Relaxed structures: CuO

A uniaxial stress strained CuO along [100]. Positive strain is tensile. The atoms and the rest of the lattice relaxed, so that the only stress is the imposed one.

CuO (P42/mmc), -2% uniaxial strain along [100], relaxed in PBE (VASP):
{"group": "Pmmm", "cell": {"a": 2.893, "b": 2.965, "c": 5.19}, "sites": [["Cu", "1d", 0.5, 0, 0.5], ["Cu", "1e", 0, 0.5, 0], ["O", "2t", 0.5, 0.5, 0.2513]]}

CuO (P42/mmc), -1% uniaxial strain along [100], relaxed in PBE (VASP):
{"group": "Pmmm", "cell": {"a": 2.923, "b": 2.959, "c": 5.175}, "sites": [["Cu", "1d", 0.5, 0, 0.5], ["Cu", "1e", 0, 0.5, 0], ["O", "2t", 0.5, 0.5, 0.2507]]}

CuO (P42/mmc), +1% uniaxial strain along [100], relaxed in PBE (VASP):
{"group": "Pmmm", "cell": {"a": 2.946, "b": 2.982, "c": 5.146}, "sites": [["Cu", "1b", 0.5, 0, 0], ["Cu", "1g", 0, 0.5, 0.5], ["O", "2t", 0.5, 0.5, 0.2494]]}

CuO (P42/mmc), +2% uniaxial strain along [100], relaxed in PBE (VASP):
{"group": "Pmmm", "cell": {"a": 2.94, "b": 3.011, "c": 5.132}, "sites": [["Cu", "1b", 0.5, 0, 0], ["Cu", "1g", 0, 0.5, 0.5], ["O", "2t", 0.5, 0.5, 0.2488]]}

CuO (P42/mmc), +2% uniaxial strain along [100], other dimensions held, relaxed in PBE (VASP):
{"group": "Pmmm", "cell": {"a": 2.952, "b": 3.011, "c": 5.16}, "sites": [["Cu", "1b", 0.5, 0, 0], ["Cu", "1g", 0, 0.5, 0.5], ["O", "2t", 0.5, 0.5, 0.2491]]}
